Monoclinic TiTaNbC3 from first principles

The starting structure is that of TaC (Fm-3m), with 1/3 of the Ta replaced by Ti and 1/3 of the Ta replaced by Nb in one ordered arrangement.

The geometry is from r2SCAN (VASP, 520 eV cutoff) under symmetry constraints. Values from PBEsol (VASP) and the machine-learned potential SevenNet-l3i5 follow a separate relaxation.

Computing times, on virtual CPUs of a shared Intel Xeon server
Method | k-points | One run
r2SCAN (VASP) | 6×11×5 | not given
r2SCAN (GPAW) | 6×11×5 | 6.1 min on 8 CPUs
PBEsol (VASP) | 6×11×5 | not given
MS2 (GPAW) | 6×11×5 | 5.8 min on 8 CPUs
SevenNet-l3i5 | n/a | 1.1 s on 1 CPU
One run is the wall time to compute the 12-atom cell from scratch, at fixed geometry with those k-points, plus any analysis of its bands, orbitals and charges, which differs between methods.

The formation energy's elemental references include diamond-cubic C. The density of states is a broadened average over interpolated bands, and can be 20% or more from the value at the Fermi level itself. The k-mesh alone can make changes of about 3% in the density of states, so its trend here is hardly resolved.

Property | Method and value
Formation energy (eV/atom) | r2SCAN gives −0.867, PBEsol gives −0.784, SevenNet-l3i5 gives −0.733
Volume per atom (Å³) | r2SCAN gives 10.88, PBEsol gives 10.65, SevenNet-l3i5 gives 10.98
Bulk modulus (GPa) | SevenNet-l3i5 gives 293
Density of states within 0.4 eV of E_F (states/eV per atom) | r2SCAN gives 0.31, PBEsol gives 0.32

It has no band gap in r2SCAN, and the states at the Fermi level are mainly Nb d, Ti d and Ta d.

At 0 K, SevenNet-l3i5 finds no imaginary vibration in a supercell of 48 atoms.

Monoclinic, Pm (No. 6), with a = 5.428 Å, b = 3.135 Å, c = 7.673 Å, β = 90.1°
C 1a (0.336, 0, 0.163), 1b (0.830, 1/2, 0.165), 1a (0.996, 0, 0.503), 1b (0.165, 1/2, 0.835), 1b (0.505, 1/2, 0.501), 1a (0.668, 0, 0.834)
Ti 1b (0.500, 1/2, 0.000), 1b (0.833, 1/2, 0.665)
Nb 1b (0.167, 1/2, 0.334), 1a (0.335, 0, 0.669)
Ta 1a (0.998, 0, 0.997), 1a (0.667, 0, 0.334)